Relaxed structures from a DFT study of Mo on Be's site in BeO (P63mc)

They can include metastable forms and reference structures, such as a clean host or a free molecule. Learned potentials proposed many of the starting structures, and made any amorphous part.

A periodic cell (Be111MoO112, charge +3, atomic moments summing to 0.9 μB), relaxed in r2SCAN:
224
Lattice="-1.3454 11.6517 -4.3705 -9.4179 6.991 4.3705 9.4179 -2.3303 8.741" pbc="T T T"
O -1.345 8.545 -2.727
O -2.695 10.865 -2.722
O 0.005 10.865 -2.723
O -4.043 13.205 -2.728
Be -1.345 10.078 -2.163
Be -2.772 12.382 -2.139
O 0.001 3.388 -0.509
O -1.37 5.495 -0.538
O -2.696 7.789 -0.541
O 0.001 7.784 -0.538
O -4.038 10.103 -0.538
O -1.346 10.105 -0.536
O 1.346 10.104 -0.539
O -5.379 12.425 -0.54
O -2.693 12.428 -0.543
O -6.715 14.748 -0.543
Mo -0.001 1.633 -0.27
Be -2.718 6.265 0
Be 0.001 6.26 0.007
Be -4.034 8.554 -0.005
Be -1.345 8.555 0.003
Be 1.348 8.556 0.001
Be -5.372 10.879 -0.003
Be -2.691 10.868 0.01
Be 0.001 10.868 0.01
Be -6.718 13.206 -0.006
Be -4.042 13.206 0.01
Be -1.345 13.201 0.005
Be -8.051 15.496 -0.003
Be -9.367 17.693 0.044
Be -1.497 4.05 0.06
O -0.001 1.549 1.641
O -4.033 3.883 1.641
O -5.381 6.213 1.646
O -2.693 6.224 1.649
O 2.694 6.223 1.649
O -4.029 8.549 1.644
O -1.342 8.548 1.649
O 1.346 8.547 1.649
O 4.039 8.548 1.648
O -6.709 8.55 1.626
O -8.056 10.889 1.625
O -2.691 10.876 1.647
O -0.003 10.875 1.646
O 2.683 10.876 1.643
O -9.418 13.206 1.649
O -6.721 13.211 1.643
O -4.035 13.204 1.646
O -1.345 13.204 1.638
O -8.068 15.53 1.646
O -5.378 15.537 1.643
O -1.353 3.903 1.656
O 1.354 3.902 1.657
O 0.001 6.221 1.653
O -5.383 10.875 1.651
Be 1.427 0.729 2.231
Be -2.71 3.116 2.21
Be 2.712 3.114 2.21
Be 0 3.223 2.247
Be -4.032 5.441 2.184
Be 4.035 5.435 2.183
Be -1.352 5.484 2.206
Be 1.353 5.482 2.207
Be -5.342 7.761 2.168
Be -2.682 7.78 2.183
Be 0.001 7.784 2.187
Be 2.686 7.775 2.183
Be -6.706 10.106 2.159
Be -4.027 10.101 2.18
Be -1.346 10.1 2.185
Be 1.335 10.099 2.181
Be 3.998 10.093 2.168
Be -5.376 12.434 2.179
Be -2.689 12.426 2.183
Be -0.001 12.424 2.182
Be -8.059 12.469 2.172
Be -9.414 14.765 2.185
Be -6.717 14.764 2.181
Be -4.041 14.753 2.178
Be -8.048 17.068 2.197
O 1.348 0.776 3.827
O 4.037 0.778 3.831
O -2.686 3.104 3.834
O 0.001 3.111 3.83
O 2.687 3.102 3.835
O 5.379 3.105 3.831
O -6.7 5.397 3.827
O -4.025 5.432 3.829
O -1.339 5.441 3.842
O 1.341 5.439 3.842
O 4.025 5.423 3.83
O -7.893 7.634 3.791
O 5.356 7.728 3.827
O -5.338 7.762 3.826
O -2.676 7.767 3.833
O 0.001 7.765 3.84
O 2.683 7.763 3.833
O 6.549 9.964 3.792
O -6.751 10.086 3.837
O -4.036 10.097 3.832
O -1.349 10.097 3.833
O 1.33 10.095 3.831
O 3.994 10.093 3.827
O -5.383 12.428 3.833
O -2.691 12.427 3.831
O -0.001 12.427 3.831
O -8.047 12.485 3.832
O -6.719 14.779 3.831
O -4.039 14.757 3.827
Be -2.693 15.5 4.333
Be 4.032 -0.775 4.367
Be 2.698 1.553 4.38
Be 5.373 1.56 4.362
Be -4.033 3.881 4.369
Be -1.354 3.889 4.379
Be 1.356 3.888 4.379
Be 4.036 3.877 4.37
Be -5.354 6.195 4.37
Be -2.688 6.217 4.366
Be 0.001 6.221 4.373
Be 2.692 6.212 4.366
Be 5.36 6.175 4.366
Be 6.677 8.371 4.414
Be -3.992 8.546 4.367
Be -1.339 8.549 4.362
Be 1.34 8.545 4.362
Be 4.01 8.526 4.368
Be -6.553 8.573 4.412
Be -5.339 10.895 4.372
Be -2.684 10.876 4.364
Be -0.01 10.874 4.363
Be 2.646 10.873 4.365
Be 5.207 10.905 4.412
Be -7.919 11.04 4.431
Be -4.03 13.202 4.36
Be -1.345 13.191 4.359
Be 1.339 13.198 4.36
Be -6.697 13.255 4.371
Be -5.379 15.544 4.361
O 6.711 -0.77 5.998
O 2.69 1.551 6.017
O 5.382 1.553 6.02
O -1.346 3.882 6.018
O 1.347 3.881 6.018
O 4.035 3.879 6.017
O 6.723 3.89 6.013
O -5.38 6.213 6.015
O -2.691 6.215 6.018
O 0.001 6.215 6.048
O 2.693 6.211 6.018
O 5.378 6.211 6.014
O -6.72 8.543 6.012
O -4.033 8.544 6.014
O -1.343 8.545 6.021
O 1.345 8.545 6.021
O 4.036 8.543 6.013
O -5.386 10.871 6.012
O -2.694 10.873 6.015
O -0.002 10.873 6.015
O 2.689 10.871 6.013
O -4.04 13.195 6.012
O -1.345 13.2 6.016
O 1.35 13.194 6.011
O -2.693 15.513 5.995
Be 4.028 0.775 6.548
Be 6.707 0.786 6.529
Be 0 3.097 6.543
Be 2.697 3.099 6.548
Be 5.378 3.112 6.547
Be 8.061 3.148 6.542
Be -4.035 5.432 6.546
Be -1.366 5.426 6.518
Be 1.367 5.424 6.518
Be 4.039 5.428 6.547
Be -2.691 7.771 6.539
Be 0.001 7.791 6.515
Be 2.691 7.766 6.538
Be -1.348 10.106 6.541
Be 1.339 10.105 6.543
Be -2.694 12.419 6.545
Be 0.002 12.419 6.545
Be -4.061 14.727 6.539
Be -1.345 14.729 6.531
Be 6.721 5.442 6.552
Be 5.358 7.747 6.566
Be -5.35 7.755 6.566
Be -4.03 10.097 6.553
Be 4.006 10.085 6.565
Be 2.69 12.42 6.551
O 4.038 0.774 8.201
O 6.753 0.767 8.207
O 0.001 3.101 8.193
O 2.695 3.103 8.198
O 5.384 3.109 8.204
O -4.037 5.442 8.196
O -1.345 5.436 8.214
O 1.347 5.435 8.214
O 4.04 5.436 8.198
O -2.695 7.771 8.193
O 0.001 7.765 8.234
O 2.698 7.769 8.192
O -1.347 10.104 8.196
O 1.347 10.102 8.197
O -2.694 12.425 8.2
O 0.003 12.424 8.202
O -1.345 14.76 8.206
Be 0.001 6.204 8.445
Be 5.34 1.575 8.742
Be 1.349 3.848 8.704
Be 4.035 3.885 8.731
Be -2.719 6.228 8.705
Be 2.721 6.225 8.704
Be -1.383 8.571 8.691
Be 1.385 8.569 8.692
Be -2.699 10.875 8.731
Be 0.001 10.874 8.73
Be -1.346 13.162 8.739
O 1.349 3.86 10.365
O -1.361 8.559 10.366
Be 0.001 7.859 10.622
O 0.001 6.22 10.674
Be -1.452 5.371 10.771
Be 1.454 5.37 10.774
Be 2.715 3.074 10.91

A periodic cell (Be111MoO112, charge -4, atomic moments summing to 1.7 μB), relaxed in r2SCAN:
224
Lattice="-1.3454 11.6517 -4.3705 -9.4179 6.991 4.3705 9.4179 -2.3303 8.741" pbc="T T T"
O -1.344 8.534 -2.719
O -2.705 10.833 -2.683
O -0.001 10.868 -2.72
O -4.082 13.209 -2.661
Be -1.346 10.102 -2.183
Be -2.722 12.423 -2.118
O -1.362 5.409 -0.546
O -2.684 7.759 -0.537
O 0.001 7.751 -0.538
O -4.028 10.077 -0.537
O -1.337 10.087 -0.527
O 1.345 10.091 -0.534
O -5.406 12.427 -0.529
O -2.74 12.399 -0.461
O -6.725 14.759 -0.53
Mo -0.116 1.897 -0.198
Be -1.426 3.757 0.048
Be 0.008 6.137 -0.015
Be -2.683 6.19 -0.003
Be -4.035 8.544 0.001
Be -1.338 8.529 -0.007
Be 1.343 8.531 -0.005
Be -2.699 10.864 0.023
Be 0.001 10.872 0.008
Be 2.689 10.874 0.001
Be -6.732 13.199 0.019
Be -4.056 13.202 0.032
Be -8.062 15.52 0.004
Be -5.392 10.875 0.055
O -7.643 11.198 1.313
Be 0.025 3.143 1.623
O -1.338 8.539 1.646
O 1.343 8.542 1.648
O -6.72 8.561 1.582
O -4.024 8.551 1.645
O -5.213 10.938 1.632
O 2.669 10.875 1.646
O -9.405 13.208 1.627
O -4.094 3.905 1.679
O -1.464 3.961 1.748
O -5.396 6.229 1.651
O -2.709 6.238 1.651
O -0.003 6.212 1.651
O 2.706 6.233 1.655
O 4.032 8.546 1.656
O -2.639 10.866 1.665
O 0.008 10.866 1.658
O -4.011 13.243 1.675
O -1.341 13.195 1.673
O -6.657 13.326 1.66
O -8.075 15.545 1.658
O -5.373 15.581 1.66
O 1.439 3.963 1.765
O -0.048 1.498 1.946
Be -7.996 12.443 2.131
Be 1.318 0.791 2.22
Be -2.711 3.119 2.225
Be 2.692 3.115 2.19
Be -1.364 5.446 2.209
Be 1.356 5.443 2.206
Be 4.037 5.426 2.181
Be -4.051 5.452 2.189
Be -5.401 7.812 2.186
Be -2.699 7.774 2.177
Be 0 7.752 2.169
Be 2.699 7.765 2.178
Be -4.021 10.12 2.188
Be -1.332 10.093 2.182
Be 1.342 10.096 2.181
Be 4.026 10.101 2.198
Be -5.36 12.421 2.178
Be -2.681 12.433 2.179
Be -0.011 12.433 2.177
Be -9.412 14.741 2.183
Be -6.705 14.8 2.2
Be -4.031 14.78 2.194
Be -8.083 17.098 2.179
Be -7.086 10.072 2.269
O -8.544 10.051 2.908
O -7.798 7.592 3.697
O 4.047 0.769 3.843
O 5.395 3.095 3.844
O -6.692 5.377 3.836
O -4.025 5.441 3.837
O 4.022 5.399 3.835
O 5.322 7.655 3.837
O -5.303 7.759 3.835
O -2.667 7.776 3.829
O 0.001 7.772 3.822
O 2.677 7.76 3.824
O -3.964 10.101 3.847
O -1.332 10.097 3.83
O 1.316 10.099 3.825
O 3.93 10.091 3.831
O -8.049 12.434 3.814
O -5.361 12.443 3.847
O -2.689 12.434 3.841
O -0.022 12.436 3.832
O -6.723 14.775 3.85
O -4.044 14.769 3.843
O 1.37 0.752 3.888
O -2.714 3.103 3.874
O 2.707 3.085 3.861
O -1.348 5.465 3.86
O 1.342 5.46 3.86
O 6.354 9.828 3.854
O -6.533 10.084 3.894
O -0.007 3.122 3.993
Be -0.013 1.585 4.331
Be 1.318 3.863 4.345
Be -8.046 6.204 4.35
Be 1.345 8.544 4.349
Be -8.088 10.748 4.293
Be 2.691 1.546 4.38
Be 5.395 1.542 4.387
Be -4.036 3.888 4.38
Be -1.325 3.871 4.359
Be 4.03 3.858 4.372
Be -5.376 6.222 4.356
Be -2.688 6.223 4.365
Be 0 6.215 4.368
Be 2.69 6.204 4.356
Be 5.358 6.164 4.372
Be -1.336 8.546 4.357
Be 4.035 8.546 4.352
Be 6.663 8.456 4.406
Be -6.713 8.558 4.372
Be -4.016 8.555 4.363
Be -5.318 10.877 4.376
Be -2.67 10.882 4.367
Be -0.011 10.885 4.352
Be 2.66 10.883 4.36
Be 5.344 10.894 4.414
Be -6.731 13.183 4.363
Be -4.039 13.216 4.37
Be -1.36 13.223 4.363
Be 1.311 13.212 4.37
Be -5.38 15.541 4.381
O 6.668 -0.779 5.988
O 2.686 1.551 6.03
O 5.361 1.554 6.021
O -1.36 3.904 6.035
O 1.367 3.886 6.027
O 4.042 3.875 6.022
O 6.731 3.877 6.021
O -5.386 6.222 6.02
O -2.701 6.237 6.006
O 0.003 6.222 6.009
O 2.711 6.207 5.986
O 5.381 6.188 6.024
O 4.047 8.547 5.998
O -4.029 8.55 6.023
O -1.341 8.552 6.002
O 1.353 8.553 5.984
O -5.336 10.878 6.048
O -2.678 10.875 6.021
O -0.014 10.887 5.986
O 2.68 10.888 6
O -4.036 13.19 6.02
O -1.354 13.196 6.017
O 1.327 13.197 6.018
O -2.709 15.489 6.009
O -6.723 8.532 6.053
Be -0.004 3.113 6.519
Be -1.361 5.439 6.533
Be 1.367 5.428 6.517
Be -2.691 7.775 6.547
Be 0.014 7.777 6.533
Be 2.717 7.761 6.511
Be -1.34 10.106 6.54
Be 1.341 10.127 6.506
Be -1.368 14.777 6.542
Be 6.765 0.735 6.634
Be 4.031 0.782 6.559
Be 2.69 3.106 6.551
Be 5.386 3.09 6.56
Be 8.102 3.068 6.555
Be 4.041 5.425 6.552
Be 6.732 5.422 6.558
Be -4.038 5.46 6.554
Be -5.389 7.776 6.557
Be 5.377 7.753 6.57
Be -4.026 10.098 6.563
Be 4.019 10.098 6.569
Be -2.693 12.428 6.553
Be -0.013 12.435 6.55
Be 2.673 12.431 6.568
Be -4.025 14.753 6.562
O -1.38 5.437 8.143
O 1.381 5.423 8.126
O 2.737 7.743 8.102
O 1.331 10.175 8.094
O 3.96 0.785 8.206
O 6.505 0.799 8.239
O -0.009 3.114 8.189
O 2.689 3.105 8.199
O 5.354 3.125 8.213
O -4.047 5.442 8.2
O 4.046 5.432 8.192
O -2.688 7.767 8.178
O 0.023 7.787 8.152
O -1.341 10.108 8.174
O -2.692 12.409 8.208
O -0.008 12.432 8.2
O -1.353 14.742 8.205
Be 0.015 6.188 8.621
Be 1.429 8.604 8.635
Be 1.338 3.886 8.714
Be 4.024 3.9 8.745
Be -2.691 6.215 8.738
Be 2.696 6.239 8.709
Be -1.327 8.547 8.699
Be -2.68 10.861 8.746
Be 0.01 10.872 8.719
Be -1.345 13.204 8.738
Be 5.286 1.577 8.77
Be -1.348 3.905 8.76
O 0.005 6.038 10.136
O 1.35 3.83 10.344
O -1.402 8.575 10.293
Be 2.681 3.106 10.927
Be 1.36 5.42 10.85
Be -0.407 7.475 10.922
Be -1.355 5.576 11.056

A periodic cell (Be51MoO52, charge -4, atomic moments summing to 1.6 μB), relaxed in r2SCAN:
104
Lattice="6.7271 6.991 0 -2.6908 9.3213 0 4.0363 2.3303 8.741" pbc="T T T"
Be 1.352 3.869 0.005
Be 5.388 6.251 0.007
Be -1.328 8.487 0.027
Be 3.94 8.562 0.023
Be 0.032 10.879 0.014
Be 5.344 10.969 0.031
O 4.047 3.891 1.647
O 2.692 6.249 1.633
O 2.703 10.874 1.647
O 4.047 13.223 1.648
O 1.355 3.916 1.677
O 0.008 6.204 1.666
O 5.393 6.222 1.677
O -1.337 8.517 1.708
O 1.326 8.553 1.664
O 4.006 8.572 1.703
O 0.03 10.869 1.681
O 5.359 10.906 1.707
O 6.714 8.569 2.018
Be 2.662 3.093 2.146
Be 4.041 5.482 2.136
Be 2.72 12.423 2.141
Be 1.36 5.447 2.187
Be 0 7.764 2.204
Be 2.68 7.787 2.198
Be 5.382 7.787 2.23
Be -1.359 10.109 2.206
Be 1.349 10.105 2.193
Be 4.042 10.108 2.216
Be 6.729 10.114 2.231
Be 5.387 12.444 2.207
Be 4.033 14.775 2.203
O 2.638 3.083 3.737
O 4.027 5.504 3.725
O 2.748 12.405 3.726
O 1.357 5.458 3.825
O 2.678 7.792 3.84
O 1.358 10.105 3.828
O 5.397 12.447 3.844
O 4.032 14.765 3.838
O 8.1 7.745 3.89
O 0.009 7.767 3.852
O 5.344 7.765 3.9
O 4.049 10.103 3.854
O 6.721 10.155 3.902
Be 4.029 3.893 4.095
Be 1.365 3.898 4.408
Be 2.703 6.219 4.393
Be 5.358 6.21 4.403
Be 4.029 8.548 4.411
Be 1.346 8.564 4.402
Be 6.731 8.557 4.362
Be 0.005 10.895 4.399
Be 2.695 10.894 4.388
Be 5.384 10.896 4.413
Be 4.028 13.211 4.387
Be 6.745 13.21 4.402
Be 5.38 15.537 4.412
O 4.036 3.9 5.54
O 5.417 6.233 5.999
O 2.659 6.253 5.982
O 4.037 8.54 6.039
O 9.423 8.533 5.995
O 1.339 8.559 6.021
O 6.74 8.566 6.027
O 2.701 10.839 5.976
O 5.364 10.889 6.041
O 8.047 10.919 6.001
O 4.082 13.217 5.974
O 6.739 13.22 6.024
O 5.391 15.534 6.03
Be 5.394 7.744 6.567
Be 2.686 7.751 6.566
Be 8.101 7.79 6.56
Be 4.008 10.113 6.582
Be 6.758 10.129 6.565
Be 1.349 10.203 6.574
Be 8.151 12.41 6.565
Be 5.371 12.451 6.571
Be 2.477 12.569 6.624
Be 3.966 14.706 6.582
Be 6.732 14.771 6.553
Be 2.992 3.242 6.675
Be 4.109 5.138 6.664
O 6.808 5.453 8.214
O 3.986 5.951 8.227
O 8.063 7.713 8.209
O 5.459 7.81 8.205
O 2.625 7.853 8.216
O 8.968 9.921 8.229
O 4.062 9.976 8.222
O 6.625 10.138 8.213
O 3.203 12.112 8.194
O 5.501 12.453 8.21
O 8.084 12.46 8.229
O 6.744 14.765 8.215
O 8.059 17.06 8.213
Mo 4.166 3.847 8.471
Be 4.064 8.485 8.723
Be 6.751 8.581 8.706
Be 5.322 10.89 8.72
Be 6.763 13.215 8.73
Be 5.397 15.541 8.723
Be 8.06 15.57 8.731

A periodic cell (Be111MoO112, charge -3, atomic moments summing to 0.8 μB), relaxed in r2SCAN:
224
Lattice="-1.3454 11.6517 -4.3705 -9.4179 6.991 4.3705 9.4179 -2.3303 8.741" pbc="T T T"
O -1.346 8.513 -2.707
O -4.108 13.212 -2.679
O 0.052 10.74 -2.595
O -2.734 10.773 -2.604
Be -2.714 12.395 -2.232
Be -1.345 10.062 -2.13
O 0.014 3.475 -0.739
O -1.375 5.501 -0.528
O -2.701 7.778 -0.53
O 0.008 7.778 -0.526
O -4.07 10.068 -0.507
O -1.346 10.077 -0.478
O 1.386 10.066 -0.499
O -5.407 12.416 -0.52
O -6.705 14.728 -0.534
O -2.774 12.37 -0.435
Be -1.328 3.856 0
Be -2.698 6.229 0.003
Be -0.001 6.222 -0.006
Be -4.045 8.539 0.005
Be -1.345 8.54 0.013
Be 1.364 8.537 0.011
Be -5.383 10.872 -0.001
Be -2.711 10.857 0.021
Be 0.023 10.856 0.019
Be -6.727 13.201 0
Be -4.046 13.191 0.016
Be -8.057 15.552 -0.006
Mo 0.019 1.581 0.345
O -5.378 6.224 1.642
O -6.678 8.576 1.571
O 4.04 8.561 1.645
O -8.033 10.9 1.585
O -5.366 10.885 1.649
O -1.343 13.207 1.647
O -4.044 3.894 1.654
O 1.346 3.906 1.652
O -1.375 3.951 1.7
O -2.703 6.24 1.658
O 0.005 6.227 1.658
O 2.705 6.229 1.657
O -4.027 8.548 1.655
O -1.339 8.54 1.666
O 1.353 8.543 1.662
O -2.69 10.858 1.681
O 0.005 10.856 1.68
O 2.69 10.883 1.657
O -9.415 13.196 1.652
O -6.714 13.203 1.652
O -4.045 13.215 1.673
O -8.047 15.493 1.662
O -5.378 15.537 1.651
Be 1.328 0.706 2.107
Be -2.692 3.105 2.2
Be 2.681 3.09 2.182
Be -4.042 5.444 2.193
Be 4.044 5.438 2.19
Be -1.362 5.474 2.197
Be 1.359 5.453 2.186
Be -5.379 7.771 2.191
Be -2.693 7.779 2.191
Be 0.009 7.772 2.189
Be 2.709 7.782 2.198
Be -6.718 10.101 2.156
Be -4.034 10.099 2.192
Be -1.342 10.099 2.192
Be 1.352 10.102 2.194
Be 4.048 10.11 2.204
Be -8.062 12.434 2.185
Be -5.374 12.43 2.191
Be -2.673 12.438 2.158
Be -0.013 12.435 2.158
Be -6.715 14.749 2.187
Be -9.411 14.755 2.184
Be -4.04 14.762 2.192
Be -8.038 17.042 2.204
O -0.016 1.654 2.336
Be -0.032 3.219 2.303
O -7.753 7.635 3.584
O 4.06 0.771 3.841
O 2.682 3.1 3.843
O 5.382 3.107 3.831
O -6.603 5.353 3.813
O -3.998 5.438 3.839
O 4.02 5.408 3.834
O 1.358 5.467 3.841
O 5.272 7.692 3.807
O -5.302 7.774 3.833
O -2.672 7.787 3.841
O 0.003 7.781 3.84
O 2.668 7.777 3.838
O -6.703 10.123 3.801
O -4.027 10.109 3.842
O -1.344 10.103 3.845
O 1.335 10.105 3.841
O 3.99 10.111 3.839
O -5.368 12.434 3.84
O -2.686 12.432 3.832
O 0 12.432 3.831
O -8.027 12.501 3.837
O -6.7 14.768 3.842
O -4.038 14.759 3.83
O 1.421 0.715 3.928
O -2.684 3.11 3.86
O -1.348 5.481 3.853
O -0.001 3.253 3.965
Be -0.002 1.546 4.158
Be -6.719 8.527 4.329
Be -8.067 10.915 4.321
Be 4.047 -0.78 4.379
Be 2.694 1.533 4.38
Be 5.383 1.556 4.365
Be -4.033 3.883 4.366
Be -1.36 3.924 4.412
Be 1.361 3.917 4.408
Be 4.028 3.876 4.363
Be -5.394 6.199 4.355
Be -2.689 6.233 4.372
Be 0.006 6.228 4.371
Be 2.704 6.23 4.361
Be 5.376 6.237 4.359
Be 4.069 8.546 4.355
Be -4.021 8.552 4.373
Be -1.337 8.555 4.371
Be 1.35 8.555 4.367
Be -5.382 10.878 4.366
Be -2.689 10.887 4.367
Be 0 10.888 4.366
Be 2.694 10.876 4.375
Be -6.702 13.229 4.377
Be -4.026 13.209 4.374
Be -1.343 13.209 4.364
Be 1.344 13.205 4.375
Be -5.366 15.547 4.38
Be -2.683 15.522 4.352
Be -8.376 6.525 4.551
Be 7.071 8.86 4.553
O 2.702 1.558 6.038
O 5.373 1.563 6.012
O -1.361 3.905 6.05
O 1.368 3.9 6.046
O 4.035 3.875 6.015
O 6.719 3.881 6.018
O -5.363 6.206 6.027
O -2.686 6.228 6.022
O 0.006 6.221 6.02
O 2.692 6.217 6.015
O 5.364 6.184 6.023
O -6.679 8.544 6.027
O 4.024 8.541 6.024
O -4.021 8.552 6.021
O -1.34 8.556 6.017
O 1.339 8.552 6.016
O -5.382 10.875 6.018
O -2.695 10.879 6.017
O -0.008 10.88 6.016
O 2.669 10.875 6.025
O -4.035 13.193 6.011
O -1.345 13.195 6.012
O 1.344 13.194 6.013
O -2.685 15.506 5.959
Be 6.727 0.783 6.535
Be 0.002 3.091 6.524
Be -4.034 5.44 6.547
Be 4.037 5.424 6.543
Be -2.689 7.781 6.545
Be 0.002 7.776 6.547
Be 2.695 7.776 6.535
Be -1.349 10.115 6.548
Be 1.336 10.111 6.548
Be 4.037 0.78 6.563
Be 2.7 3.101 6.56
Be 5.38 3.107 6.555
Be 8.068 3.106 6.567
Be -1.345 5.448 6.56
Be 1.353 5.443 6.558
Be 6.721 5.436 6.551
Be 5.357 7.733 6.564
Be -5.375 7.759 6.554
Be -4.04 10.101 6.552
Be 4.016 10.093 6.563
Be -2.689 12.441 6.561
Be 0 12.441 6.561
Be 2.687 12.43 6.56
Be -4.023 14.764 6.604
Be -1.342 14.768 6.572
O 7.823 -1.657 7.971
O 4.032 0.784 8.21
O 6.704 0.812 8.174
O 0.002 3.101 8.175
O 2.697 3.102 8.198
O 5.372 3.117 8.206
O -4.027 5.439 8.192
O -1.34 5.448 8.195
O 1.349 5.443 8.193
O 4.036 5.426 8.188
O -2.69 7.781 8.178
O 0 7.777 8.186
O 2.689 7.774 8.174
O -1.349 10.109 8.19
O 1.337 10.106 8.193
O -2.692 12.423 8.205
O 0.005 12.421 8.208
O -1.337 14.727 8.187
Be 6.798 -0.758 8.742
Be 5.384 1.558 8.739
Be 1.344 3.866 8.72
Be 4.029 3.884 8.746
Be -2.698 6.228 8.715
Be 0.006 6.223 8.736
Be 2.707 6.225 8.707
Be -1.355 8.559 8.716
Be 1.357 8.556 8.71
Be -2.693 10.889 8.739
Be -0.003 10.886 8.739
Be -1.342 13.237 8.741
O 1.346 3.846 10.325
O -2.723 6.246 10.322
O -1.374 8.566 10.33
O 0.011 6.23 10.363
Be -1.378 5.418 10.837
Be 1.403 5.408 10.835
Be 0.006 7.825 10.858
Be 2.685 3.11 10.977
